Computed properties of PdCrTe4 (P2/m)

The starting structure is a calculated one, made by putting other elements into a structure from the Materials Project or the Crystallography Open Database and relaxing it with the learned potential PET-OMat.

We optimised the atoms and lattice with plane-wave r2SCAN+rVV10 in VASP, keeping the symmetry. We then ran the hybrid HSE06 (VASP) and HLE17 (VASP) on the result. For comparison we relaxed it with rev-vdW-DF2 (VASP).

Computing times, on virtual CPUs of a shared Intel Xeon server
Method | k-points | One run
r2SCAN+rVV10 (VASP) | 7×10×6 | not given
rev-vdW-DF2 (VASP) | 7×10×6 | not given
r2SCAN (VASP) | 7×10×6 | not given
HLE17 (VASP) | 7×10×6 | not given
HSE06 (VASP) | 6×8×6 | not given
PBEsol+DMFT (w2dynamics) | 8×6×6 | 11 min on 8 CPUs
One run is the wall time to compute the 6-atom cell from scratch, at fixed geometry with those k-points, plus any analysis of its bands, orbitals and charges, which differs between methods. HSE06 (VASP) takes its exact exchange from every second k-point along each axis. DMFT's k-points and times are for primitive cells, which can have fewer atoms, and one run covers its bands and all the iterations of its loop.

r2SCAN+rVV10 tends to overstate a metal's moments. HSE06 tends to make a metal's bands too wide and its moments too large, so a GGA is often nearer to measurement. HLE17 is the meta-GGA TPSS with its exchange raised by a quarter and its correlation halved, for band gaps. The density of states is a broadened average over interpolated bands, and can be 20% or more from the value at the Fermi level itself. The spins were started parallel, and another order may lie lower.

The crystal is monoclinic (P2/m). Its primitive cell in extended XYZ format, in Å:
6
Lattice="5.5927 0 0.0449 0 4.0119 0 -0.0411 0 6.8467" pbc="T T T"
Cr -0.021 2.006 3.423
Pd 0 0 0
Te 1.452 0 4.53
Te 4.1 0 2.362
Te 1.378 2.006 1.125
Te 4.174 2.006 5.767

Property | Method and value
Formation energy (eV/atom) | r2SCAN+rVV10 gives −0.348, rev-vdW-DF2 gives −0.220
Spin moment per atom (μB) | r2SCAN+rVV10 gives 0.46, HSE06 gives 0.47, rev-vdW-DF2 gives 0.45, HLE17 gives 0.46
Volume per atom (Å³) | r2SCAN+rVV10 gives 25.60, rev-vdW-DF2 gives 25.29
Density of states at E_F (states/eV per atom) | r2SCAN+rVV10 gives 0.36, HSE06 gives 0.27, rev-vdW-DF2 gives 0.44, HLE17 gives 0.43

It has no band gap in r2SCAN+rVV10, and the states at the Fermi level are mainly Te p. It has none in HSE06 either. Dynamical mean-field theory (PBEsol+DMFT in w2dynamics; U = 4.5 eV and J = 0.7 eV on Cr d; U = 5.1 eV and J = 0.7 eV on Pd d; a static U of 2 eV on Te p) describes the paramagnet at 600 K. Such results depend on U and J, and some true Mott insulators stay metals. The paramagnet is a metal whose carriers scatter off the localised d electrons of Cr, so no mass enhancement is given. It has unscreened d moments of up to 3.3 μB.